Relaxed structures: Rb2ZrCl6

In Rb2ZrCl6, every Cl atom was replaced by F, Br or I. Each began in the structure of Rb2ZrCl6, and the atoms and the lattice relaxed within its symmetry.

Rb2ZrCl6 (Fm-3m), relaxed in r2SCAN+rVV10 (VASP):
{"group": "Fm-3m", "cell": {"a": 10.041}, "sites": [["Cl", "24e", 0, 0, 0.2457], ["Rb", "8c", 0.25, 0.25, 0.25], ["Zr", "4a", 0, 0, 0]]}

Rb2ZrF6 (Fm-3m), unstable to distortion according to a learned potential, relaxed in PBEsol (VASP):
{"group": "Fm-3m", "cell": {"a": 8.812}, "sites": [["F", "24e", 0, 0, 0.2278], ["Rb", "8c", 0.25, 0.25, 0.25], ["Zr", "4a", 0, 0, 0]]}

Rb2ZrF6 (Fm-3m), unstable to distortion according to a learned potential, relaxed in r2SCAN (VASP):
{"group": "Fm-3m", "cell": {"a": 8.787}, "sites": [["F", "24e", 0, 0, 0.2288], ["Rb", "8c", 0.25, 0.25, 0.25], ["Zr", "4a", 0, 0, 0]]}

Rb2ZrI6 (Fm-3m), unstable to distortion according to a learned potential, relaxed in r2SCAN+rVV10 (VASP):
{"group": "Fm-3m", "cell": {"a": 11.509}, "sites": [["I", "24e", 0, 0, 0.2486], ["Rb", "8c", 0.25, 0.25, 0.25], ["Zr", "4a", 0, 0, 0]]}

Rb2ZrBr6 (Fm-3m), held on the lattice of Rb2ZrCl6, relaxed in HSE06 (VASP):
{"group": "Fm-3m", "cell": {"a": 10.368}, "sites": [["Br", "24e", 0, 0, 0.2507], ["Rb", "8c", 0.25, 0.25, 0.25], ["Zr", "4a", 0, 0, 0]]}

Rb2ZrBr6 (Fm-3m), held on the lattice of Rb2ZrCl6, relaxed in PBEsol (VASP):
{"group": "Fm-3m", "cell": {"a": 10.108}, "sites": [["Br", "24e", 0, 0, 0.2556], ["Rb", "8c", 0.25, 0.25, 0.25], ["Zr", "4a", 0, 0, 0]]}

Rb2ZrBr6 (Fm-3m), held on the lattice of Rb2ZrCl6, relaxed in r2SCAN (VASP):
{"group": "Fm-3m", "cell": {"a": 10.202}, "sites": [["Br", "24e", 0, 0, 0.2544], ["Rb", "8c", 0.25, 0.25, 0.25], ["Zr", "4a", 0, 0, 0]]}
